Relaxed structures: LiTi3S6

Biaxial strain was applied to LiTi3S6 in the (0001) plane. Positive strain is tensile. Indices refer to the conventional cell of the ordered crystal (P-3m1). The atoms and the rest of the lattice relaxed, so that the only stress is the imposed one.

LiTi3S6 (P-3m1), +1% biaxial strain in the (0001) plane, relaxed in PBE+D3(BJ):
{"group": "P-3m1", "cell": {"a": 3.4, "c": 17.082}, "sites": [["Li", "1b", 0, 0, 0.5], ["S", "2d", "1/3", "2/3", 0.0827], ["S", "2d", "1/3", "2/3", 0.4087], ["S", "2d", "1/3", "2/3", 0.7602], ["Ti", "1a", 0, 0, 0], ["Ti", "2c", 0, 0, 0.3207]]}

LiTi3S6 (P-3m1), +2% biaxial strain in the (0001) plane, relaxed in PBE+D3(BJ):
{"group": "P-3m1", "cell": {"a": 3.433, "c": 17.018}, "sites": [["Li", "1b", 0, 0, 0.5], ["S", "2d", "1/3", "2/3", 0.0822], ["S", "2d", "1/3", "2/3", 0.4087], ["S", "2d", "1/3", "2/3", 0.7595], ["Ti", "1a", 0, 0, 0], ["Ti", "2c", 0, 0, 0.3208]]}

LiTi3S6 (P-3m1), +3% biaxial strain in the (0001) plane, relaxed in PBE+D3(BJ):
{"group": "P-3m1", "cell": {"a": 3.467, "c": 16.953}, "sites": [["Li", "1b", 0, 0, 0.5], ["S", "2d", "1/3", "2/3", 0.0817], ["S", "2d", "1/3", "2/3", 0.4086], ["S", "2d", "1/3", "2/3", 0.7589], ["Ti", "1a", 0, 0, 0], ["Ti", "2c", 0, 0, 0.3208]]}

LiTi3S6 (P-3m1), +3% biaxial strain in the (0001) plane, other dimensions held, relaxed in PBE+D3(BJ):
{"group": "P-3m1", "cell": {"a": 3.467, "c": 17.149}, "sites": [["Li", "1b", 0, 0, 0.5], ["S", "2d", "1/3", "2/3", 0.081], ["S", "2d", "1/3", "2/3", 0.4088], ["S", "2d", "1/3", "2/3", 0.7572], ["Ti", "1a", 0, 0, 0], ["Ti", "2c", 0, 0, 0.3218]]}
